Relaxed structures: ZrGeSb

A uniaxial stress strained ZrGeSb along [001]. Positive strain is tensile. The atoms and the rest of the lattice relaxed, so that the only stress is the imposed one.

ZrGeSb (P4/nmm), relaxed in r2SCAN (our DFT code):
{"group": "P4/nmm", "origin": 2, "cell": {"a": 3.824, "c": 8.696}, "sites": [["Ge", "2a", 0.25, 0.75, 0], ["Sb", "2c", 0.25, 0.25, 0.3887], ["Zr", "2c", 0.25, 0.25, 0.7505]]}

ZrGeSb (P4/nmm), relaxed in OFR2 (VASP):
{"group": "P4/nmm", "origin": 2, "cell": {"a": 3.8, "c": 8.623}, "sites": [["Ge", "2a", 0.25, 0.75, 0], ["Sb", "2c", 0.25, 0.25, 0.3885], ["Zr", "2c", 0.25, 0.25, 0.7502]]}

ZrGeSb (P4/nmm), relaxed in r2SCAN+SOC (our DFT code):
{"group": "P4/nmm", "origin": 2, "cell": {"a": 3.825, "c": 8.694}, "sites": [["Ge", "2a", 0.25, 0.75, 0], ["Sb", "2c", 0.25, 0.25, 0.3885], ["Zr", "2c", 0.25, 0.25, 0.7505]]}

ZrGeSb (P4/nmm), relaxed in HSE06 (our DFT code):
{"group": "P4/nmm", "origin": 2, "cell": {"a": 3.799, "c": 8.671}, "sites": [["Ge", "2a", 0.25, 0.75, 0], ["Sb", "2c", 0.25, 0.25, 0.3899], ["Zr", "2c", 0.25, 0.25, 0.7501]]}

ZrGeSb (P4/nmm), relaxed in HISS (our DFT code):
{"group": "P4/nmm", "origin": 2, "cell": {"a": 3.786, "c": 8.665}, "sites": [["Ge", "2a", 0.25, 0.75, 0], ["Sb", "2c", 0.25, 0.25, 0.3903], ["Zr", "2c", 0.25, 0.25, 0.7502]]}

ZrGeSb (P4/nmm), relaxed in LDA (CP2K):
{"group": "P4/nmm", "origin": 2, "cell": {"a": 3.772, "c": 8.531}, "sites": [["Ge", "2a", 0.25, 0.75, 0], ["Sb", "2c", 0.25, 0.25, 0.387], ["Zr", "2c", 0.25, 0.25, 0.7507]]}

ZrGeSb (P4/nmm), -1% uniaxial strain along [001], relaxed in r2SCAN (our DFT code):
{"group": "P4/nmm", "origin": 2, "cell": {"a": 3.833, "c": 8.609}, "sites": [["Ge", "2a", 0.25, 0.75, 0], ["Sb", "2c", 0.25, 0.25, 0.3879], ["Zr", "2c", 0.25, 0.25, 0.7501]]}

ZrGeSb (P4/nmm), -1% uniaxial strain along [001], relaxed in PBEsol (our DFT code):
{"group": "P4/nmm", "origin": 2, "cell": {"a": 3.798, "c": 8.511}, "sites": [["Ge", "2a", 0.25, 0.75, 0], ["Sb", "2c", 0.25, 0.25, 0.3881], ["Zr", "2c", 0.25, 0.25, 0.7499]]}

ZrGeSb (P4/nmm), -1% uniaxial strain along [001], relaxed in OFR2 (VASP):
{"group": "P4/nmm", "origin": 2, "cell": {"a": 3.808, "c": 8.537}, "sites": [["Ge", "2a", 0.25, 0.75, 0], ["Sb", "2c", 0.25, 0.25, 0.3877], ["Zr", "2c", 0.25, 0.25, 0.7498]]}

ZrGeSb (P4/nmm), -1% uniaxial strain along [001], relaxed in r2SCAN+SOC (our DFT code):
{"group": "P4/nmm", "origin": 2, "cell": {"a": 3.833, "c": 8.607}, "sites": [["Ge", "2a", 0.25, 0.75, 0], ["Sb", "2c", 0.25, 0.25, 0.3877], ["Zr", "2c", 0.25, 0.25, 0.7501]]}

ZrGeSb (P4/nmm), -1% uniaxial strain along [001], relaxed in HSE06 (our DFT code):
{"group": "P4/nmm", "origin": 2, "cell": {"a": 3.808, "c": 8.582}, "sites": [["Ge", "2a", 0.25, 0.75, 0], ["Sb", "2c", 0.25, 0.25, 0.3892], ["Zr", "2c", 0.25, 0.25, 0.7497]]}

ZrGeSb (P4/nmm), -1% uniaxial strain along [001], relaxed in HISS (our DFT code):
{"group": "P4/nmm", "origin": 2, "cell": {"a": 3.794, "c": 8.579}, "sites": [["Ge", "2a", 0.25, 0.75, 0], ["Sb", "2c", 0.25, 0.25, 0.3896], ["Zr", "2c", 0.25, 0.25, 0.7498]]}

ZrGeSb (P4/nmm), -1% uniaxial strain along [001], relaxed in LDA (CP2K):
{"group": "P4/nmm", "origin": 2, "cell": {"a": 3.781, "c": 8.446}, "sites": [["Ge", "2a", 0.25, 0.75, 0], ["Sb", "2c", 0.25, 0.25, 0.3861], ["Zr", "2c", 0.25, 0.25, 0.7503]]}

ZrGeSb (P4/nmm), +1% uniaxial strain along [001], relaxed in r2SCAN (our DFT code):
{"group": "P4/nmm", "origin": 2, "cell": {"a": 3.816, "c": 8.783}, "sites": [["Ge", "2a", 0.25, 0.75, 0], ["Sb", "2c", 0.25, 0.25, 0.3894], ["Zr", "2c", 0.25, 0.25, 0.751]]}

ZrGeSb (P4/nmm), +1% uniaxial strain along [001], relaxed in PBEsol (our DFT code):
{"group": "P4/nmm", "origin": 2, "cell": {"a": 3.78, "c": 8.682}, "sites": [["Ge", "2a", 0.25, 0.75, 0], ["Sb", "2c", 0.25, 0.25, 0.39], ["Zr", "2c", 0.25, 0.25, 0.7508]]}

ZrGeSb (P4/nmm), +1% uniaxial strain along [001], relaxed in OFR2 (VASP):
{"group": "P4/nmm", "origin": 2, "cell": {"a": 3.793, "c": 8.709}, "sites": [["Ge", "2a", 0.25, 0.75, 0], ["Sb", "2c", 0.25, 0.25, 0.3892], ["Zr", "2c", 0.25, 0.25, 0.7506]]}

ZrGeSb (P4/nmm), +1% uniaxial strain along [001], relaxed in r2SCAN+SOC (our DFT code):
{"group": "P4/nmm", "origin": 2, "cell": {"a": 3.816, "c": 8.781}, "sites": [["Ge", "2a", 0.25, 0.75, 0], ["Sb", "2c", 0.25, 0.25, 0.3892], ["Zr", "2c", 0.25, 0.25, 0.751]]}

ZrGeSb (P4/nmm), +1% uniaxial strain along [001], relaxed in HSE06 (our DFT code):
{"group": "P4/nmm", "origin": 2, "cell": {"a": 3.792, "c": 8.756}, "sites": [["Ge", "2a", 0.25, 0.75, 0], ["Sb", "2c", 0.25, 0.25, 0.3905], ["Zr", "2c", 0.25, 0.25, 0.7504]]}

ZrGeSb (P4/nmm), +1% uniaxial strain along [001], relaxed in HISS (our DFT code):
{"group": "P4/nmm", "origin": 2, "cell": {"a": 3.778, "c": 8.752}, "sites": [["Ge", "2a", 0.25, 0.75, 0], ["Sb", "2c", 0.25, 0.25, 0.3909], ["Zr", "2c", 0.25, 0.25, 0.7506]]}

ZrGeSb (P4/nmm), +1% uniaxial strain along [001], relaxed in LDA (CP2K):
{"group": "P4/nmm", "origin": 2, "cell": {"a": 3.764, "c": 8.616}, "sites": [["Ge", "2a", 0.25, 0.75, 0], ["Sb", "2c", 0.25, 0.25, 0.3878], ["Zr", "2c", 0.25, 0.25, 0.7512]]}

ZrGeSb (P4/nmm), +2% uniaxial strain along [001], relaxed in r2SCAN (our DFT code):
{"group": "P4/nmm", "origin": 2, "cell": {"a": 3.808, "c": 8.87}, "sites": [["Ge", "2a", 0.25, 0.75, 0], ["Sb", "2c", 0.25, 0.25, 0.39], ["Zr", "2c", 0.25, 0.25, 0.7514]]}

ZrGeSb (P4/nmm), +2% uniaxial strain along [001], relaxed in PBEsol (our DFT code):
{"group": "P4/nmm", "origin": 2, "cell": {"a": 3.772, "c": 8.768}, "sites": [["Ge", "2a", 0.25, 0.75, 0], ["Sb", "2c", 0.25, 0.25, 0.3908], ["Zr", "2c", 0.25, 0.25, 0.7513]]}

ZrGeSb (P4/nmm), +2% uniaxial strain along [001], relaxed in OFR2 (VASP):
{"group": "P4/nmm", "origin": 2, "cell": {"a": 3.786, "c": 8.796}, "sites": [["Ge", "2a", 0.25, 0.75, 0], ["Sb", "2c", 0.25, 0.25, 0.3898], ["Zr", "2c", 0.25, 0.25, 0.751]]}

ZrGeSb (P4/nmm), +2% uniaxial strain along [001], relaxed in r2SCAN+SOC (our DFT code):
{"group": "P4/nmm", "origin": 2, "cell": {"a": 3.809, "c": 8.868}, "sites": [["Ge", "2a", 0.25, 0.75, 0], ["Sb", "2c", 0.25, 0.25, 0.3897], ["Zr", "2c", 0.25, 0.25, 0.7514]]}

ZrGeSb (P4/nmm), +2% uniaxial strain along [001], relaxed in HSE06 (our DFT code):
{"group": "P4/nmm", "origin": 2, "cell": {"a": 3.784, "c": 8.842}, "sites": [["Ge", "2a", 0.25, 0.75, 0], ["Sb", "2c", 0.25, 0.25, 0.391], ["Zr", "2c", 0.25, 0.25, 0.7508]]}

ZrGeSb (P4/nmm), +2% uniaxial strain along [001], relaxed in HISS (our DFT code):
{"group": "P4/nmm", "origin": 2, "cell": {"a": 3.771, "c": 8.839}, "sites": [["Ge", "2a", 0.25, 0.75, 0], ["Sb", "2c", 0.25, 0.25, 0.3914], ["Zr", "2c", 0.25, 0.25, 0.7509]]}

ZrGeSb (P4/nmm), +2% uniaxial strain along [001], relaxed in LDA (CP2K):
{"group": "P4/nmm", "origin": 2, "cell": {"a": 3.755, "c": 8.702}, "sites": [["Ge", "2a", 0.25, 0.75, 0], ["Sb", "2c", 0.25, 0.25, 0.3885], ["Zr", "2c", 0.25, 0.25, 0.7517]]}

ZrGeSb (P4/nmm), +2% uniaxial strain along [001], other dimensions held, relaxed in r2SCAN (our DFT code):
{"group": "P4/nmm", "origin": 2, "cell": {"a": 3.824, "c": 8.87}, "sites": [["Ge", "2a", 0.25, 0.75, 0], ["Sb", "2c", 0.25, 0.25, 0.3894], ["Zr", "2c", 0.25, 0.25, 0.7513]]}

ZrGeSb (P4/nmm), +2% uniaxial strain along [001], other dimensions held, relaxed in PBEsol (our DFT code):
{"group": "P4/nmm", "origin": 2, "cell": {"a": 3.789, "c": 8.768}, "sites": [["Ge", "2a", 0.25, 0.75, 0], ["Sb", "2c", 0.25, 0.25, 0.3902], ["Zr", "2c", 0.25, 0.25, 0.7512]]}

ZrGeSb (P4/nmm), +2% uniaxial strain along [001], other dimensions held, relaxed in OFR2 (VASP):
{"group": "P4/nmm", "origin": 2, "cell": {"a": 3.8, "c": 8.796}, "sites": [["Ge", "2a", 0.25, 0.75, 0], ["Sb", "2c", 0.25, 0.25, 0.3893], ["Zr", "2c", 0.25, 0.25, 0.7509]]}

ZrGeSb (P4/nmm), +2% uniaxial strain along [001], other dimensions held, relaxed in r2SCAN+SOC (our DFT code):
{"group": "P4/nmm", "origin": 2, "cell": {"a": 3.825, "c": 8.868}, "sites": [["Ge", "2a", 0.25, 0.75, 0], ["Sb", "2c", 0.25, 0.25, 0.3891], ["Zr", "2c", 0.25, 0.25, 0.7513]]}

ZrGeSb (P4/nmm), +2% uniaxial strain along [001], other dimensions held, relaxed in HSE06 (our DFT code):
{"group": "P4/nmm", "origin": 2, "cell": {"a": 3.799, "c": 8.842}, "sites": [["Ge", "2a", 0.25, 0.75, 0], ["Sb", "2c", 0.25, 0.25, 0.3906], ["Zr", "2c", 0.25, 0.25, 0.7507]]}

ZrGeSb (P4/nmm), +2% uniaxial strain along [001], other dimensions held, relaxed in HISS (our DFT code):
{"group": "P4/nmm", "origin": 2, "cell": {"a": 3.786, "c": 8.839}, "sites": [["Ge", "2a", 0.25, 0.75, 0], ["Sb", "2c", 0.25, 0.25, 0.3909], ["Zr", "2c", 0.25, 0.25, 0.7508]]}

ZrGeSb (P4/nmm), +2% uniaxial strain along [001], other dimensions held, relaxed in LDA (CP2K):
{"group": "P4/nmm", "origin": 2, "cell": {"a": 3.772, "c": 8.702}, "sites": [["Ge", "2a", 0.25, 0.75, 0], ["Sb", "2c", 0.25, 0.25, 0.3879], ["Zr", "2c", 0.25, 0.25, 0.7516]]}
